Relaxed structures: Ti2AlN

Biaxial strain was applied to Ti2AlN in the (0001) plane. Positive strain is tensile. The atoms and the rest of the lattice relaxed, so that the only stress is the imposed one.

Ti2AlN (P63/mmc), relaxed in optB86b-vdW (VASP):
{"group": "P6_3/mmc", "cell": {"a": 2.982, "c": 13.575}, "sites": [["Al", "2c", "1/3", "2/3", 0.25], ["N", "2a", 0, 0, 0], ["Ti", "4f", "1/3", "2/3", 0.5857]]}

Ti2AlN (P63/mmc), relaxed in MS-B86bl (VASP):
{"group": "P6_3/mmc", "cell": {"a": 2.993, "c": 13.65}, "sites": [["Al", "2c", "1/3", "2/3", 0.25], ["N", "2a", 0, 0, 0], ["Ti", "4f", "1/3", "2/3", 0.5859]]}

Ti2AlN (P63/mmc), -1% biaxial strain in the (0001) plane, relaxed in r2SCAN (our DFT code):
{"group": "P6_3/mmc", "cell": {"a": 2.948, "c": 13.691}, "sites": [["Al", "2c", "1/3", "2/3", 0.25], ["N", "2a", 0, 0, 0], ["Ti", "4f", "1/3", "2/3", 0.5859]]}

Ti2AlN (P63/mmc), -1% biaxial strain in the (0001) plane, relaxed in optB86b-vdW (VASP):
{"group": "P6_3/mmc", "cell": {"a": 2.953, "c": 13.661}, "sites": [["Al", "2c", "1/3", "2/3", 0.25], ["N", "2a", 0, 0, 0], ["Ti", "4f", "1/3", "2/3", 0.5859]]}

Ti2AlN (P63/mmc), -1% biaxial strain in the (0001) plane, relaxed in r2SCAN+D3(BJ) (our DFT code):
{"group": "P6_3/mmc", "cell": {"a": 2.932, "c": 13.617}, "sites": [["Al", "2c", "1/3", "2/3", 0.25], ["N", "2a", 0, 0, 0], ["Ti", "4f", "1/3", "2/3", 0.5863]]}

Ti2AlN (P63/mmc), -1% biaxial strain in the (0001) plane, relaxed in MS-B86bl (VASP):
{"group": "P6_3/mmc", "cell": {"a": 2.964, "c": 13.73}, "sites": [["Al", "2c", "1/3", "2/3", 0.25], ["N", "2a", 0, 0, 0], ["Ti", "4f", "1/3", "2/3", 0.5861]]}

Ti2AlN (P63/mmc), -1% biaxial strain in the (0001) plane, relaxed in HSE06 (our DFT code):
{"group": "P6_3/mmc", "cell": {"a": 2.935, "c": 13.647}, "sites": [["Al", "2c", "1/3", "2/3", 0.25], ["N", "2a", 0, 0, 0], ["Ti", "4f", "1/3", "2/3", 0.5854]]}

Ti2AlN (P63/mmc), -0.5% biaxial strain in the (0001) plane, relaxed in r2SCAN (our DFT code):
{"group": "P6_3/mmc", "cell": {"a": 2.963, "c": 13.65}, "sites": [["Al", "2c", "1/3", "2/3", 0.25], ["N", "2a", 0, 0, 0], ["Ti", "4f", "1/3", "2/3", 0.5857]]}

Ti2AlN (P63/mmc), -0.5% biaxial strain in the (0001) plane, relaxed in optB86b-vdW (VASP):
{"group": "P6_3/mmc", "cell": {"a": 2.967, "c": 13.618}, "sites": [["Al", "2c", "1/3", "2/3", 0.25], ["N", "2a", 0, 0, 0], ["Ti", "4f", "1/3", "2/3", 0.5858]]}

Ti2AlN (P63/mmc), -0.5% biaxial strain in the (0001) plane, relaxed in r2SCAN+D3(BJ) (our DFT code):
{"group": "P6_3/mmc", "cell": {"a": 2.947, "c": 13.577}, "sites": [["Al", "2c", "1/3", "2/3", 0.25], ["N", "2a", 0, 0, 0], ["Ti", "4f", "1/3", "2/3", 0.5862]]}

Ti2AlN (P63/mmc), -0.5% biaxial strain in the (0001) plane, relaxed in MS-B86bl (VASP):
{"group": "P6_3/mmc", "cell": {"a": 2.979, "c": 13.69}, "sites": [["Al", "2c", "1/3", "2/3", 0.25], ["N", "2a", 0, 0, 0], ["Ti", "4f", "1/3", "2/3", 0.586]]}

Ti2AlN (P63/mmc), -0.5% biaxial strain in the (0001) plane, relaxed in HSE06 (our DFT code):
{"group": "P6_3/mmc", "cell": {"a": 2.95, "c": 13.605}, "sites": [["Al", "2c", "1/3", "2/3", 0.25], ["N", "2a", 0, 0, 0], ["Ti", "4f", "1/3", "2/3", 0.5853]]}

Ti2AlN (P63/mmc), +0.5% biaxial strain in the (0001) plane, relaxed in r2SCAN (our DFT code):
{"group": "P6_3/mmc", "cell": {"a": 2.993, "c": 13.569}, "sites": [["Al", "2c", "1/3", "2/3", 0.25], ["N", "2a", 0, 0, 0], ["Ti", "4f", "1/3", "2/3", 0.5855]]}

Ti2AlN (P63/mmc), +0.5% biaxial strain in the (0001) plane, relaxed in optB86b-vdW (VASP):
{"group": "P6_3/mmc", "cell": {"a": 2.997, "c": 13.531}, "sites": [["Al", "2c", "1/3", "2/3", 0.25], ["N", "2a", 0, 0, 0], ["Ti", "4f", "1/3", "2/3", 0.5855]]}

Ti2AlN (P63/mmc), +0.5% biaxial strain in the (0001) plane, relaxed in r2SCAN+D3(BJ) (our DFT code):
{"group": "P6_3/mmc", "cell": {"a": 2.976, "c": 13.497}, "sites": [["Al", "2c", "1/3", "2/3", 0.25], ["N", "2a", 0, 0, 0], ["Ti", "4f", "1/3", "2/3", 0.5859]]}

Ti2AlN (P63/mmc), +0.5% biaxial strain in the (0001) plane, relaxed in MS-B86bl (VASP):
{"group": "P6_3/mmc", "cell": {"a": 3.009, "c": 13.608}, "sites": [["Al", "2c", "1/3", "2/3", 0.25], ["N", "2a", 0, 0, 0], ["Ti", "4f", "1/3", "2/3", 0.5858]]}

Ti2AlN (P63/mmc), +0.5% biaxial strain in the (0001) plane, relaxed in HSE06 (our DFT code):
{"group": "P6_3/mmc", "cell": {"a": 2.979, "c": 13.518}, "sites": [["Al", "2c", "1/3", "2/3", 0.25], ["N", "2a", 0, 0, 0], ["Ti", "4f", "1/3", "2/3", 0.5851]]}

Ti2AlN (P63/mmc), +1% biaxial strain in the (0001) plane, relaxed in r2SCAN (our DFT code):
{"group": "P6_3/mmc", "cell": {"a": 3.007, "c": 13.53}, "sites": [["Al", "2c", "1/3", "2/3", 0.25], ["N", "2a", 0, 0, 0], ["Ti", "4f", "1/3", "2/3", 0.5854]]}

Ti2AlN (P63/mmc), +1% biaxial strain in the (0001) plane, relaxed in optB86b-vdW (VASP):
{"group": "P6_3/mmc", "cell": {"a": 3.012, "c": 13.489}, "sites": [["Al", "2c", "1/3", "2/3", 0.25], ["N", "2a", 0, 0, 0], ["Ti", "4f", "1/3", "2/3", 0.5854]]}

Ti2AlN (P63/mmc), +1% biaxial strain in the (0001) plane, relaxed in r2SCAN+D3(BJ) (our DFT code):
{"group": "P6_3/mmc", "cell": {"a": 2.991, "c": 13.457}, "sites": [["Al", "2c", "1/3", "2/3", 0.25], ["N", "2a", 0, 0, 0], ["Ti", "4f", "1/3", "2/3", 0.5858]]}

Ti2AlN (P63/mmc), +1% biaxial strain in the (0001) plane, relaxed in MS-B86bl (VASP):
{"group": "P6_3/mmc", "cell": {"a": 3.024, "c": 13.567}, "sites": [["Al", "2c", "1/3", "2/3", 0.25], ["N", "2a", 0, 0, 0], ["Ti", "4f", "1/3", "2/3", 0.5857]]}

Ti2AlN (P63/mmc), +1% biaxial strain in the (0001) plane, relaxed in HSE06 (our DFT code):
{"group": "P6_3/mmc", "cell": {"a": 2.994, "c": 13.475}, "sites": [["Al", "2c", "1/3", "2/3", 0.25], ["N", "2a", 0, 0, 0], ["Ti", "4f", "1/3", "2/3", 0.585]]}

Ti2AlN (P63/mmc), +1% biaxial strain in the (0001) plane, other dimensions held, relaxed in r2SCAN (our DFT code):
{"group": "P6_3/mmc", "cell": {"a": 3.007, "c": 13.61}, "sites": [["Al", "2c", "1/3", "2/3", 0.25], ["N", "2a", 0, 0, 0], ["Ti", "4f", "1/3", "2/3", 0.5852]]}

Ti2AlN (P63/mmc), +1% biaxial strain in the (0001) plane, other dimensions held, relaxed in optB86b-vdW (VASP):
{"group": "P6_3/mmc", "cell": {"a": 3.012, "c": 13.575}, "sites": [["Al", "2c", "1/3", "2/3", 0.25], ["N", "2a", 0, 0, 0], ["Ti", "4f", "1/3", "2/3", 0.5852]]}

Ti2AlN (P63/mmc), +1% biaxial strain in the (0001) plane, other dimensions held, relaxed in r2SCAN+D3(BJ) (our DFT code):
{"group": "P6_3/mmc", "cell": {"a": 2.991, "c": 13.538}, "sites": [["Al", "2c", "1/3", "2/3", 0.25], ["N", "2a", 0, 0, 0], ["Ti", "4f", "1/3", "2/3", 0.5856]]}

Ti2AlN (P63/mmc), +1% biaxial strain in the (0001) plane, other dimensions held, relaxed in MS-B86bl (VASP):
{"group": "P6_3/mmc", "cell": {"a": 3.024, "c": 13.648}, "sites": [["Al", "2c", "1/3", "2/3", 0.25], ["N", "2a", 0, 0, 0], ["Ti", "4f", "1/3", "2/3", 0.5855]]}

Ti2AlN (P63/mmc), +1% biaxial strain in the (0001) plane, other dimensions held, relaxed in HSE06 (our DFT code):
{"group": "P6_3/mmc", "cell": {"a": 2.994, "c": 13.561}, "sites": [["Al", "2c", "1/3", "2/3", 0.25], ["N", "2a", 0, 0, 0], ["Ti", "4f", "1/3", "2/3", 0.5847]]}
